Relaxed structures: GdB4

In GdB4, one B atom in 32 (site 3 of 3) was replaced by C, N or Ga. All runs used one cell of 40 atoms, in which the atoms and the lattice relaxed.

GdB4 (P4/mbm), spin-polarized, relaxed in PBEsol:
{"group": "P4/mbm", "cell": {"a": 7.091, "c": 4.012}, "sites": [["B", "4e", 0, 0, 0.2031], ["B", "4h", 0.0871, 0.4129, 0.5], ["B", "8j", 0.0387, 0.1762, 0.5], ["Gd", "4g", 0.1839, 0.6839, 0]]}

GdB4 (P4/mbm), spin-polarized, relaxed in r2SCAN:
{"group": "P4/mbm", "cell": {"a": 7.136, "c": 4.045}, "sites": [["B", "4e", 0, 0, 0.2035], ["B", "4h", 0.0876, 0.4124, 0.5], ["B", "8j", 0.0387, 0.1753, 0.5], ["Gd", "4g", 0.1826, 0.6826, 0]]}

C substituting for B (site 3 of 3) in GdB4 (P4/mbm), 1 in 32, spin-polarized, relaxed in PBEsol:
40
Lattice="0 0 8.0278 7.0842 -0.009 4.0139 -0.009 7.0421 4.0139" pbc="T T T"
B 0.003 0.01 0.817
C 0.248 1.194 2.007
B 0.604 2.8 2.007
B 0.003 0.01 3.197
Gd 2.252 1.297 4.034
Gd 1.3 4.812 4.016
B 0.009 0.01 4.827
B 3.535 3.526 4.829
B 5.842 0.284 6.021
B 4.173 0.626 6.021
B 0.276 1.246 6.021
B 3.808 2.287 6.021
B 0.608 2.919 6.021
B 2.286 3.251 6.021
B 4.786 3.796 6.021
B 6.474 4.077 6.021
B 3.251 4.773 6.021
B 2.911 6.451 6.021
B 1.238 6.785 6.021
B 0.009 0.01 7.215
B 3.535 3.526 7.213
Gd 2.252 1.297 8.008
Gd 1.3 4.812 8.026
Gd 4.838 5.745 8.025
Gd 5.761 2.225 8.052
B 3.533 3.518 8.842
B 5.842 0.256 10.035
B 4.171 0.611 10.035
B 3.818 2.273 10.035
B 2.285 3.206 10.035
B 4.776 3.796 10.035
B 6.455 4.141 10.035
B 3.239 4.754 10.035
B 6.801 5.808 10.035
B 2.928 6.432 10.035
B 1.251 6.773 10.035
B 3.533 3.518 11.228
Gd 5.761 2.225 12.018
Gd 4.838 5.745 12.045
B 6.821 5.769 14.049

C substituting for B (site 3 of 3) in GdB4 (P4/mbm), 1 in 32, spin-polarized, relaxed in r2SCAN:
40
Lattice="0 0 8.0956 7.128 -0.0083 4.0478 -0.0083 7.0865 4.0478" pbc="T T T"
B 0.003 0.007 0.826
C 0.25 1.198 2.024
B 0.612 2.822 2.024
B 0.003 0.007 3.222
Gd 1.297 4.83 4.047
Gd 2.278 1.294 4.069
B 0.009 0.012 4.869
B 3.557 3.548 4.871
B 5.883 0.286 6.072
B 4.203 0.634 6.072
B 0.277 1.25 6.072
B 3.832 2.306 6.072
B 0.617 2.933 6.072
B 2.306 3.273 6.072
B 4.809 3.819 6.072
B 6.506 4.11 6.072
B 3.271 4.798 6.072
B 2.926 6.488 6.072
B 1.241 6.828 6.072
B 0.009 0.012 7.275
B 3.557 3.548 7.272
Gd 2.278 1.294 8.075
Gd 5.809 2.252 8.12
Gd 1.297 4.83 8.096
Gd 4.857 5.792 8.09
B 3.556 3.54 8.918
B 5.883 0.259 10.12
B 4.199 0.619 10.12
B 3.841 2.292 10.12
B 2.306 3.225 10.12
B 4.801 3.819 10.12
B 6.492 4.171 10.12
B 3.261 4.779 10.12
B 6.844 5.85 10.12
B 2.943 6.467 10.12
B 1.254 6.817 10.12
B 3.556 3.54 11.321
Gd 5.809 2.252 12.119
Gd 4.857 5.792 12.149
B 6.864 5.814 14.167

N substituting for B (site 3 of 3) in GdB4 (P4/mbm), 1 in 32, spin-polarized, relaxed in PBEsol:
40
Lattice="0 0 7.9929 7.1085 -0.0597 3.9964 -0.0597 7.0533 3.9964" pbc="T T T"
B 0.099 0.084 0.873
B 0.515 2.84 1.998
B 0.099 0.084 3.124
Gd 2.302 1.238 4.015
Gd 1.276 4.81 4.015
B 0.023 0.063 4.782
B 3.518 3.491 4.807
B 5.834 0.283 5.995
B 4.165 0.57 5.995
B 0.292 1.272 5.995
N 7.045 1.29 5.995
B 3.799 2.242 5.995
B 0.575 2.951 5.995
B 2.27 3.225 5.995
B 4.782 3.743 5.995
B 6.457 4.074 5.995
B 3.285 4.729 5.995
B 2.947 6.386 5.995
B 1.277 6.515 5.995
B 0.023 0.063 7.207
B 3.518 3.491 7.183
Gd 2.302 1.238 7.975
Gd 5.745 2.201 8.032
Gd 1.276 4.81 7.975
Gd 4.836 5.716 7.99
B 3.499 3.485 8.802
B 5.879 0.227 9.991
B 4.208 0.588 9.991
B 3.793 2.239 9.991
B 2.235 3.136 9.991
B 4.737 3.765 9.991
B 6.415 4.112 9.991
B 3.191 4.715 9.991
B 6.812 5.785 9.991
B 2.875 6.393 9.991
B 1.206 6.8 9.991
B 3.499 3.485 11.18
Gd 5.745 2.201 11.95
Gd 4.836 5.716 11.992
B 6.797 5.768 13.988

N substituting for B (site 3 of 3) in GdB4 (P4/mbm), 1 in 32, spin-polarized, relaxed in r2SCAN:
40
Lattice="0 0 8.0521 7.1585 -0.0707 4.0261 -0.0706 7.1108 4.0261" pbc="T T T"
B 0.113 0.097 0.891
B 0.504 2.884 2.013
B 0.113 0.097 3.135
Gd 2.331 1.22 4.034
Gd 1.271 4.835 4.056
B 0.026 0.072 4.817
B 3.539 3.504 4.844
B 5.873 0.29 6.039
B 4.192 0.562 6.039
B 0.295 1.278 6.039
N 7.031 1.331 6.039
B 3.823 2.252 6.039
B 0.579 2.97 6.039
B 2.289 3.244 6.039
B 4.804 3.762 6.039
B 6.488 4.115 6.039
B 3.317 4.745 6.039
B 2.956 6.406 6.039
B 1.274 6.589 6.039
B 3.539 3.504 7.234
B 0.026 0.072 7.261
Gd 2.331 1.22 8.044
Gd 1.271 4.835 8.022
Gd 5.797 2.221 8.091
Gd 4.859 5.764 8.054
B 3.516 3.502 8.868
B 5.926 0.222 10.065
B 4.239 0.583 10.065
B 3.812 2.251 10.065
B 2.247 3.151 10.065
B 4.755 3.782 10.065
B 6.445 4.142 10.065
B 3.206 4.735 10.065
B 6.87 5.826 10.065
B 2.881 6.43 10.065
B 1.199 6.854 10.065
B 3.516 3.502 11.262
Gd 5.797 2.221 12.04
Gd 4.859 5.764 12.076
B 6.832 5.82 14.091

Ga substituting for B (site 3 of 3) in GdB4 (P4/mbm), 1 in 32, spin-polarized, relaxed in PBEsol:
40
Lattice="0 0 8.0936 7.1332 -0.0041 4.0468 -0.0042 7.2096 4.0468" pbc="T T T"
Ga 0.387 1.493 2.023
Gd 2.315 1.276 4.134
Gd 1.325 4.946 4.061
B 3.568 3.585 4.869
B 5.833 0.166 6.07
B 4.171 0.591 6.07
B 0.28 1.257 6.07
B 3.869 2.317 6.07
B 0.635 2.948 6.07
B 2.318 3.306 6.07
B 4.813 3.859 6.07
B 3.303 4.834 6.07
B 2.961 6.526 6.07
B 1.27 6.809 6.07
B 3.568 3.585 7.272
Gd 2.315 1.276 8.006
Gd 1.325 4.946 8.079
Gd 4.874 5.868 8.074
Gd 5.781 2.275 8.177
B 3.558 3.605 8.915
B 7.1 7.103 8.89
B 5.871 0.305 10.117
B 4.172 0.633 10.117
B 3.796 2.338 10.117
B 0.64 3.382 10.117
B 2.314 3.415 10.117
B 4.823 3.877 10.117
B 6.522 4.182 10.117
B 3.34 4.883 10.117
B 6.851 5.885 10.117
B 2.925 6.557 10.117
B 1.231 6.909 10.117
B 3.558 3.605 11.319
B 7.1 7.103 11.344
Gd 5.781 2.275 12.057
Gd 4.874 5.868 12.16
B 7.117 7.19 12.965
B 6.437 4.357 14.164
B 6.801 5.996 14.164
B 7.117 7.19 15.363

Ga substituting for B (site 3 of 3) in GdB4 (P4/mbm), 1 in 32, spin-polarized, relaxed in r2SCAN:
40
Lattice="0 0 8.1598 7.1769 -0.0034 4.0799 -0.0035 7.258 4.0799" pbc="T T T"
Ga 0.383 1.489 2.04
Gd 1.325 4.971 4.096
Gd 2.337 1.274 4.163
B 3.592 3.611 4.91
B 5.875 0.174 6.12
B 4.201 0.599 6.12
B 0.28 1.257 6.12
B 3.892 2.341 6.12
B 0.642 2.964 6.12
B 2.339 3.329 6.12
B 4.842 3.888 6.12
B 3.327 4.861 6.12
B 2.972 6.564 6.12
B 1.275 6.861 6.12
B 3.592 3.611 7.329
Gd 2.337 1.274 8.076
Gd 1.325 4.971 8.143
Gd 4.891 5.921 8.143
Gd 5.827 2.298 8.243
B 3.579 3.63 8.989
B 7.144 7.156 8.961
B 5.913 0.305 10.2
B 4.203 0.642 10.2
B 3.819 2.363 10.2
B 0.646 3.386 10.2
B 2.332 3.445 10.2
B 4.846 3.905 10.2
B 6.559 4.217 10.2
B 3.36 4.912 10.2
B 6.896 5.934 10.2
B 2.94 6.598 10.2
B 1.233 6.956 10.2
B 3.579 3.63 11.41
B 7.144 7.156 11.438
Gd 5.827 2.298 12.157
Gd 4.891 5.921 12.257
B 7.16 7.233 13.073
B 6.485 4.386 14.28
B 6.845 6.039 14.28
B 7.16 7.233 15.486
